Relaxed structures: GeS2

In GeS2, every Ge atom was replaced by Si or Sn. Each began in the structure of GeS2, and the atoms and the lattice relaxed within its symmetry.

SiS2 (I-42d), held on the lattice of GeS2, relaxed in PBEsol (GPAW):
{"group": "I-42d", "cell": {"a": 5.585, "c": 9.028}, "sites": [["S", "8d", 0.2144, 0.75, 0.125], ["Si", "4a", 0, 0, 0]]}
